Al2Ga4As3Sb3 (P3m1)

This crystal was modelled from In2Ga4As3Sb3 (P3m1; itself made from GaSb by substitution) by replacing In by Al.

Structure relaxed by r2SCAN in our DFT code. Also run on that structure: the hybrid HSE06 (VASP).

Computing times, on virtual CPUs of a shared AMD EPYC server
Method | k-points | One run
r2SCAN (our DFT code) | 7×7×1 | 57 s on 1 CPU
r2SCAN+SOC (our DFT code) | 7×7×1 | 92 s on 2 CPUs
HSE06 (VASP) | 4×4×1 | not given
HSE12 (VASP) | 4×4×1 | not given
One run is the wall time to compute the 12-atom cell from scratch, at fixed geometry with those k-points, plus any analysis of its bands, orbitals and charges, which differs between methods.

Spin-orbit coupling is left out of the properties listed below, though the crystal holds Sb. For the thermal conductivity, force constants were fitted to randomly displaced supercells, with k-meshes of their own, for the phonons' Boltzmann equation with three-phonon, four-phonon and isotope scattering. The crystal is perfect, ordered and at its 0 K volume, and conduction and scattering by electrons are left out. With r2SCAN or PBEsol, half of about 90 measured crystals came within a fifth and nine in ten within a factor of 2, not counting the softest and most anharmonic, for which no value is given. Where a gap was too narrow for Born charges, long-range dipole forces are left out, which in tests changed a value by up to about 10%. A random alloy can conduct several times less than an ordered one, and tens of times less if its masses differ widely. A learned potential lacks long-range dipole forces, and is typically 10 to 25% from DFT.

The crystal is trigonal (P3m1). Its primitive cell in fractional coordinates:
a, b, c = 4.178, 4.178, 20.483 Å; α, β, γ = 90°, 90°, 120°
Ga 0 0 0.9921
Ga 0.3333 0.6667 0.1674
Ga 0 0 0.5017
Ga 0.3333 0.6667 0.6584
As 0 0 0.381
As 0.3333 0.6667 0.5387
As 0 0 0.8718
Al 0.6667 0.3333 0.3448
Al 0.6667 0.3333 0.8356
Sb 0.3333 0.6667 0.0388
Sb 0.6667 0.3333 0.2144
Sb 0.6667 0.3333 0.7053

Property | Method and value
Band gap (eV) | r2SCAN gives 0.14, HSE06 gives 0.54
Formation energy (eV/atom) | r2SCAN gives −0.352
Volume per atom (Å³) | r2SCAN gives 25.80
Mean lattice thermal conductivity at 300 K (W/(m K)) | r2SCAN gives 24.0

The r2SCAN gap is so narrow that the bands may be crossed or inverted. The machine-learned potential PET-OMat-S+D3(BJ) disagrees on the formation energy, giving −0.185 eV/atom. PBEsol in our DFT code disagrees on the formation energy, giving −0.214 eV/atom.

At 0 K, r2SCAN finds no imaginary vibration at the zone centre.